Relaxed structures: Si3GeC2

Films of Si3GeC2 with (010) faces were cut to different thicknesses. Each has the bulk's composition, and bare surfaces. Indices refer to the conventional cell of the ordered crystal (Cc). The in-plane lattice was held at the bulk's, and all atoms relaxed.

The (010) surface of Si3GeC2 (Cc), 5.0 Å film, relaxed in PBEsol (VASP):
12
Lattice="5.7189 0.0002 0 -1.8531 5.4936 0 0 0 16.5121" pbc="T T F"
Ge 3.983 3.347 5.84
Si 0.129 0.001 6.962
C 1.742 0.817 7.023
Si 1.983 2.613 6.965
Si 4.765 2.754 8.199
Si 2.832 0.007 8.313
C 4.655 0.77 8.259
C 0.869 3.517 8.253
C 3.675 3.564 9.489
Si -1.803 5.359 9.547
Si 2.062 2.747 9.55
Ge 2.05 0.6 10.672

The (010) surface of Si3GeC2 (Cc), 10.1 Å film, relaxed in PBEsol (VASP):
24
Lattice="5.7189 0.0002 0 -1.8531 5.4936 0 0 0 21.5525" pbc="T T F"
Ge 3.995 3.313 6.028
Si 0.223 0.006 6.945
C 1.82 0.794 6.865
Si 2.013 2.566 7.083
Si 1.106 5.434 8.028
C 4.701 0.721 8.12
Si 4.756 2.72 8.328
C 0.923 3.493 8.327
Si 3.705 5.346 9.605
C 3.77 3.462 9.887
Ge 1.937 0.712 9.952
Si 1.859 3.023 10.007
Si -1.001 3.023 11.546
Ge 4.796 0.712 11.6
C 0.91 3.462 11.666
Si 0.846 5.346 11.947
Si 1.896 2.72 13.224
C 3.782 3.493 13.226
C 1.842 0.721 13.433
Si -1.753 5.434 13.525
Si -0.847 2.566 14.47
Si 3.082 0.006 14.607
C 4.68 0.794 14.688
Ge 1.136 3.313 15.524

The (010) surface of Si3GeC2 (Cc), 15.1 Å film, relaxed in PBEsol (VASP):
36
Lattice="5.7189 0.0002 0 -1.8531 5.4936 0 0 0 26.593" pbc="T T F"
Ge 4.012 3.309 6.002
C 1.831 0.781 6.886
Si -1.62 5.486 6.952
Si 2.033 2.557 7.068
C 4.718 0.71 8.143
Si 1.117 5.427 8.052
Si 4.78 2.717 8.3
C 0.943 3.486 8.301
Si 3.712 5.342 9.644
C 3.802 3.452 9.846
Ge 1.945 0.697 9.994
Si 1.89 3.015 9.964
Si -0.956 3.023 11.49
Ge 4.776 0.72 11.639
C 0.943 3.46 11.606
Si 0.833 5.335 11.998
Si 2.005 2.663 13.045
C 3.809 3.445 13.094
C 1.876 0.698 13.499
Si -1.781 5.41 13.548
Si 4.619 2.588 14.595
C 4.729 0.714 14.987
Ge 0.99 3.467 14.954
Si 2.83 0.277 15.103
Si -0.043 0.268 16.629
Ge 3.878 3.444 16.599
C 1.869 0.705 16.747
Si 1.779 2.595 16.949
C 4.729 0.739 18.292
Si 0.994 5.464 18.293
Si -0.816 2.68 18.541
C 0.932 3.457 18.45
Si -1.753 5.303 19.525
Si 2.166 2.74 19.641
C 3.764 3.528 19.707
Ge 2.079 0.562 20.591
